Relaxed structures: BaGa2B2O7

In BaGa2B2O7, one Ga atom in 4 was replaced by Al or In. All runs used one cell of 24 atoms, in which the atoms and the lattice relaxed.

Al substituting for Ga in BaGa2B2O7 (Cmcm), 1 in 4, relaxed in HSE06:
24
Lattice="0 0 5.8076 5.8785 -4.339 0 5.8793 4.34 0" pbc="T T T"
O 1.632 -0.025 0.034
O 10.197 0.014 0.005
Ba 5.911 -2.646 1.452
Al 2.436 -0.707 1.452
Ga 9.316 -0.7 1.452
O 4.213 -0.436 1.452
O 7.473 -0.392 1.452
B 4.526 0.892 1.452
B 7.16 0.934 1.452
O 5.834 1.384 1.452
O 3.53 1.805 1.452
O 8.116 1.883 1.452
O 1.632 -0.025 2.87
O 10.197 0.014 2.899
O 3.572 -1.797 4.356
O 8.203 -1.819 4.356
O 5.89 -1.421 4.356
B 4.588 -0.91 4.356
B 7.197 -0.921 4.356
O 4.318 0.426 4.356
O 7.474 0.415 4.356
Ga 2.461 0.678 4.356
Ga 9.319 0.71 4.356
Ba 5.9 2.655 4.356

Al substituting for Ga in BaGa2B2O7 (Cmcm), 1 in 4, relaxed in PBEsol:
24
Lattice="0 0 5.755 5.8466 -4.3288 0 5.8509 4.3345 0" pbc="T T T"
O 1.599 -0.024 0.033
O 10.167 0.017 0.006
Ba 5.879 -2.649 1.439
Al 2.434 -0.708 1.439
Ga 9.259 -0.702 1.439
O 4.22 -0.447 1.439
O 7.409 -0.404 1.439
B 4.505 0.895 1.439
B 7.126 0.938 1.439
O 5.805 1.423 1.439
O 3.475 1.784 1.439
O 8.113 1.865 1.439
O 1.599 -0.024 2.845
O 10.167 0.017 2.872
O 3.517 -1.776 4.316
O 8.197 -1.793 4.316
O 5.86 -1.451 4.316
B 4.562 -0.91 4.316
B 7.161 -0.918 4.316
O 4.318 0.439 4.316
O 7.41 0.431 4.316
Ga 2.452 0.686 4.316
Ga 9.263 0.716 4.316
Ba 5.871 2.665 4.316

Al substituting for Ga in BaGa2B2O7 (Cmcm), 1 in 4, relaxed in r2SCAN:
24
Lattice="0 0 5.7742 5.8451 -4.3546 0 5.8483 4.359 0" pbc="T T T"
O 1.617 -0.026 0.034
O 10.148 0.019 0.005
Ba 5.879 -2.645 1.444
Al 2.425 -0.714 1.444
Ga 9.263 -0.7 1.444
O 4.199 -0.423 1.444
O 7.421 -0.383 1.444
B 4.496 0.911 1.444
B 7.126 0.95 1.444
O 5.803 1.419 1.444
O 3.489 1.818 1.444
O 8.097 1.891 1.444
O 1.617 -0.026 2.853
O 10.148 0.019 2.882
O 3.529 -1.805 4.331
O 8.181 -1.825 4.331
O 5.858 -1.451 4.331
B 4.557 -0.925 4.331
B 7.164 -0.934 4.331
O 4.303 0.416 4.331
O 7.422 0.407 4.331
Ga 2.446 0.684 4.331
Ga 9.266 0.718 4.331
Ba 5.866 2.659 4.331

In substituting for Ga in BaGa2B2O7 (Cmcm), 1 in 4, relaxed in HSE06:
24
Lattice="0 0 5.9497 5.9705 -4.3559 0 5.9708 4.3562 0" pbc="T T T"
Ba 5.891 -2.706 1.487
In 2.558 -0.668 1.487
Ga 9.447 -0.74 1.487
O 7.583 -0.512 1.487
O 4.599 -0.418 1.487
B 7.374 0.839 1.487
B 4.813 0.923 1.487
O 6.106 1.446 1.487
O 8.444 1.655 1.487
O 3.752 1.769 1.487
O 10.284 -0.054 2.989
O 1.49 0.083 3.039
O 3.62 -1.84 4.462
O 8.251 -1.746 4.462
O 5.922 -1.34 4.462
B 4.594 -0.897 4.462
B 7.233 -0.856 4.462
O 4.255 0.429 4.462
O 7.547 0.474 4.462
Ga 9.419 0.663 4.462
Ga 2.405 0.782 4.462
Ba 5.936 2.688 4.462
O 10.284 -0.054 5.936
O 1.49 0.083 5.886

In substituting for Ga in BaGa2B2O7 (Cmcm), 1 in 4, relaxed in PBEsol:
24
Lattice="0 0 5.8879 5.9461 -4.3522 0 5.9382 4.3413 0" pbc="T T T"
Ba 5.855 -2.718 1.472
Ga 9.395 -0.753 1.472
In 2.556 -0.669 1.472
O 7.525 -0.529 1.472
O 4.607 -0.432 1.472
B 7.343 0.834 1.472
B 4.794 0.921 1.472
O 6.082 1.472 1.472
O 8.442 1.627 1.472
O 3.704 1.743 1.472
O 10.261 -0.066 2.959
O 1.455 0.087 3.006
O 3.56 -1.823 4.416
O 8.246 -1.732 4.416
O 5.89 -1.382 4.416
B 4.567 -0.904 4.416
B 7.196 -0.867 4.416
O 4.258 0.438 4.416
O 7.484 0.478 4.416
Ga 9.364 0.654 4.416
Ga 2.402 0.784 4.416
Ba 5.91 2.686 4.416
O 1.455 0.087 5.826
O 10.261 -0.066 5.872

In substituting for Ga in BaGa2B2O7 (Cmcm), 1 in 4, relaxed in r2SCAN:
24
Lattice="0 0 5.9052 5.9432 -4.3785 0 5.9373 4.3703 0" pbc="T T T"
Ba 5.853 -2.714 1.476
Ga 9.397 -0.756 1.476
In 2.552 -0.671 1.476
O 7.536 -0.506 1.476
O 4.597 -0.407 1.476
B 4.791 0.938 1.476
B 7.348 0.851 1.476
O 6.082 1.477 1.476
O 8.43 1.657 1.476
O 3.716 1.773 1.476
O 10.238 -0.065 2.968
O 1.468 0.088 3.016
O 3.574 -1.852 4.429
O 8.229 -1.761 4.429
O 5.889 -1.379 4.429
B 4.562 -0.918 4.429
B 7.198 -0.88 4.429
O 4.24 0.415 4.429
O 7.495 0.457 4.429
Ga 9.367 0.66 4.429
Ga 2.393 0.787 4.429
Ba 5.904 2.683 4.429
O 1.468 0.088 5.841
O 10.238 -0.065 5.89
